Computed properties of Cs2HAuI6 (I4/mmm)

The starting structure is a calculated one from the Alexandria database (agm004476482).

VASP relaxed the cell in HSE06, with PBE PAW potentials (H, I_GW, Cs_sv, Au), a 520 eV cutoff, Gaussian smearing of 0.02 eV, 25% exact exchange screened at 0.2 1/Å, and energies, forces and stresses corrected to twice the k-points along each axis by r2SCAN's change. A copy was also relaxed with r2SCAN (VASP) and the machine-learned potential PET-OMat-S.

Computing times, on virtual CPUs of a shared Intel Xeon server
Method | k-points | One run
HSE06 (VASP) | 2×2×2 | not given
r2SCAN (VASP) | 4×4×4 | not given
r2SCAN+D3(BJ) (GPAW) | 4×4×4 | 5.8 min on 4 CPUs
MS-PBEl (VASP) | 4×4×4 | not given
HSE12 (VASP) | 2×2×2 | not given
PET-OMat-S | n/a | under 1 s on 1 CPU
One run is the wall time to compute the 10-atom cell from scratch, at fixed geometry with those k-points, plus any analysis of its bands, orbitals and charges, which differs between methods. Semilocal runs correct the energies, forces and stresses of HSE06 (VASP) and HSE12 (VASP) for a coarse k-mesh, and a single run's time leaves them out.

A machine-learned potential finds that this structure, once disturbed, distorts and gains at least 10 meV per atom. Spin-orbit coupling is left out of the properties listed below, though the crystal holds I. The formation energy's elemental references include the I2 molecule. The HSE06 k-mesh is coarse, which can put its gap about 0.05 eV off.

Property | Method and value
Band gap (eV) | HSE06 gives 1.70, r2SCAN gives 1.03
Formation energy (eV/atom) | HSE06 gives −0.819, r2SCAN gives −0.940, PET-OMat-S gives −0.813
Volume per atom (Å³) | HSE06 gives 43.06, r2SCAN gives 41.66, PET-OMat-S gives 44.02
Harmonic-mean electron mass (m_e) | HSE06 gives 0.733, r2SCAN gives 0.688

In HSE06 the valence edge is mainly I p; the conduction edge is mainly I p and Au d.

At 0 K, PET-OMat-S finds a vibration that is very soft or unstable.

data_Cs2HAuI6
_symmetry_space_group_name_H-M 'I4/mmm'
_symmetry_Int_Tables_number 139
_cell_length_a 8.711
_cell_length_b 8.711
_cell_length_c 11.349
_cell_angle_alpha 90
_cell_angle_beta 90
_cell_angle_gamma 90
loop_
_atom_site_label
_atom_site_fract_x
_atom_site_fract_y
_atom_site_fract_z
H1 0 0 0.5
I1 0 0 0.3317
I2 0.2142 0.2142 0
Cs1 0 0.5 0.25
Au1 0 0 0